Relaxed structures: CsSrBr3

Films of CsSrBr3 with (001) faces were cut to different thicknesses. Each has the bulk's composition, and bare surfaces. Indices refer to the conventional cell of the ordered crystal (Pnma). The in-plane lattice was held at the bulk's, and all atoms relaxed.

CsSrBr3 (Pnma), relaxed in PBEsol (GPAW):
{"group": "Pnma", "cell": {"a": 8.407, "b": 11.651, "c": 8.083}, "sites": [["Br", "4c", 0.0189, 0.25, 0.9175], ["Br", "8d", 0.2045, 0.0431, 0.2988], ["Cs", "4c", 0.0623, 0.75, 0.5193], ["Sr", "4a", 0, 0, 0]]}

The (001) surface of CsSrBr3 (Pnma), 4.0 Å film, relaxed in PBEsol (GPAW):
10
Lattice="8.4089 0 0 0 11.6497 0 0 0 16.2813" pbc="T T F"
Br 6.808 0.044 6.918
Br 6.808 5.781 6.918
Br 3.861 2.912 7.622
Cs 0.215 2.912 7.942
Sr 4.204 0 8.141
Sr 4.204 5.825 8.141
Cs 8.194 8.737 8.339
Br 4.548 8.737 8.659
Br 1.601 5.868 9.363
Br 1.601 11.606 9.363

The (001) surface of CsSrBr3 (Pnma), 8.1 Å film, relaxed in PBEsol (GPAW):
20
Lattice="8.4089 0 0 0 11.6497 0 0 0 20.323" pbc="T T F"
Br 6.797 5.941 6.709
Br 6.797 11.534 6.709
Cs 0.11 2.912 7.283
Br 3.932 2.912 7.546
Cs 0.038 8.737 8.089
Sr 4.456 0.082 8.391
Sr 4.456 5.743 8.391
Br 3.944 8.737 8.532
Br 1.553 0.235 9.29
Br 1.553 5.59 9.29
Br 5.758 0.235 11.033
Br 5.758 5.59 11.033
Br 8.149 8.737 11.791
Sr 0.251 0.082 11.932
Sr 0.251 5.743 11.932
Cs 4.242 8.737 12.234
Br 8.136 2.912 12.777
Cs 4.314 2.912 13.04
Br 2.593 5.941 13.614
Br 2.593 11.534 13.614

The (001) surface of CsSrBr3 (Pnma), 12.1 Å film, relaxed in PBEsol (GPAW):
30
Lattice="8.4089 0 0 0 11.6497 0 0 0 24.3646" pbc="T T F"
Br 6.835 0.148 6.732
Br 6.835 5.676 6.732
Br 3.403 2.912 7.654
Br 4.305 8.737 8.05
Sr 4.315 0.115 8.133
Sr 4.315 5.71 8.133
Cs 8.021 8.737 8.094
Cs 8.276 2.912 8.425
Br 1.703 6.13 9.688
Br 1.703 11.345 9.688
Br 5.834 0.432 10.659
Br 5.834 5.393 10.659
Cs 4.097 8.737 11.636
Br 7.769 8.737 12.094
Sr 0 0 12.182
Sr 0 5.825 12.182
Br 0.64 2.912 12.271
Cs 4.312 2.912 12.729
Br 2.574 6.257 13.706
Br 2.574 11.217 13.706
Br 6.706 0.305 14.677
Br 6.706 5.52 14.677
Cs 0.133 8.737 15.94
Sr 4.093 5.94 16.232
Sr 4.093 11.534 16.232
Cs 0.388 2.912 16.271
Br 4.104 2.912 16.315
Br 5.006 8.737 16.71
Br 1.574 5.973 17.632
Br 1.574 11.501 17.632

The (001) surface of CsSrBr3 (Pnma), 16.2 Å film, relaxed in PBEsol (GPAW):
40
Lattice="8.4089 0 0 0 11.6497 0 0 0 28.4063" pbc="T T F"
Br 6.901 5.917 6.737
Br 6.901 11.557 6.737
Br 3.794 2.912 7.529
Cs 8.34 2.912 7.961
Cs 0.161 8.737 8.046
Sr 4.413 0.062 8.206
Sr 4.413 5.763 8.206
Br 3.883 8.737 8.335
Br 1.749 0.274 9.7
Br 1.749 5.551 9.7
Br 5.815 0.395 10.76
Br 5.815 5.43 10.76
Br 8.164 8.737 11.57
Cs 3.663 2.912 12.101
Sr 0.039 5.838 12.175
Cs 4.604 8.737 12.174
Sr 0.039 11.636 12.175
Br 0.147 2.912 12.753
Br 2.544 6.272 13.774
Br 2.544 11.202 13.774
Br 6.749 6.272 14.633
Br 6.749 11.202 14.633
Br 4.351 2.912 15.654
Sr 4.244 5.838 16.231
Cs 0.4 8.737 16.233
Sr 4.244 11.636 16.231
Cs 7.868 2.912 16.305
Br 3.959 8.737 16.836
Br 1.611 0.395 17.646
Br 1.611 5.43 17.646
Br 5.953 0.274 18.706
Br 5.953 5.551 18.706
Br 8.088 8.737 20.071
Sr 0.209 0.062 20.2
Sr 0.209 5.763 20.2
Cs 4.136 2.912 20.446
Cs 4.366 8.737 20.36
Br 7.998 2.912 20.877
Br 2.697 5.917 21.669
Br 2.697 11.557 21.669
